CuInSeS (Pm)

CuInSeS was modelled from CuInS2 (P-4m2) by making a 2 + 2 superlattice of S and Se (100) planes.

The geometry is from r2SCAN (our DFT code, 500 eV cutoff) under symmetry constraints. Values from the hybrid HSE06 (our DFT code), PBEsol (our DFT code) and the machine-learned potential PET-MAD-S 1.6 follow a separate relaxation.

Computing times, on virtual CPUs of a shared AMD EPYC server
Method | k-points | One run
r2SCAN (our DFT code) | 7×5×4 | 2.2 min on 1 CPU
PBEsol (our DFT code) | 7×5×4 | 84 s on 1 CPU
B1WC (VASP) | 4×3×2 | not given
HSE06 (our DFT code) | 4×3×2 | 97 s on 1 CPU
PET-MAD-S 1.6 | n/a | under 1 s on 1 CPU
One run is the wall time to compute the 8-atom cell from scratch, at fixed geometry with those k-points, plus any analysis of its bands, orbitals and charges, which differs between methods. Semilocal runs correct the energies, forces and stresses of HSE06 (our DFT code) for a coarse k-mesh, and a single run's time leaves them out.

The formation energy's elemental references include the S8 molecule. The HSE06 k-mesh is coarse, which can put its gap about 0.1 eV off.

The crystal is monoclinic (Pm). Its primitive cell in fractional coordinates:
a, b, c = 4.022, 5.638, 8.054 Å; α, β, γ = 90.12°, 90°, 90°
Se 0.5 0.7827 0.9956
Se 0 0.2174 0.2558
S 0.5 0.7742 0.5057
S 0 0.2246 0.7426
Cu 0 0.0238 0.9862
Cu 0 0.9771 0.5133
In 0.5 0.5093 0.2556
In 0.5 0.4908 0.7452

At 0 K, PBEsol finds no imaginary vibration at the zone centre.

Property | r2SCAN | HSE06 | PBEsol | PET-MAD-S 1.6
Band gap (eV) | 0.14 | 0.92 | 0.00 | n/a
Formation energy (eV/atom) | −0.603 | −0.614 | −0.457 | −0.602
Volume per atom (Å³) | 22.83 | 23.13 | 22.35 | 22.80
Bulk modulus (GPa) | 67 | n/a | 69 | 64
Harmonic-mean electron mass (m_e) | n/a | 0.114 | n/a | n/a
Harmonic-mean hole mass (m_e) | n/a | 0.31 | n/a | n/a
Shear modulus (GPa) | 25 | n/a | 24 | 23
Debye temperature from elasticity (K) | 257 | n/a | 252 | 246

The r2SCAN gap is so narrow that the bands may be crossed or inverted.

A sample of this composition has been made, with a cell that fits I-42d (Valencia-Gálvez et al., 2016).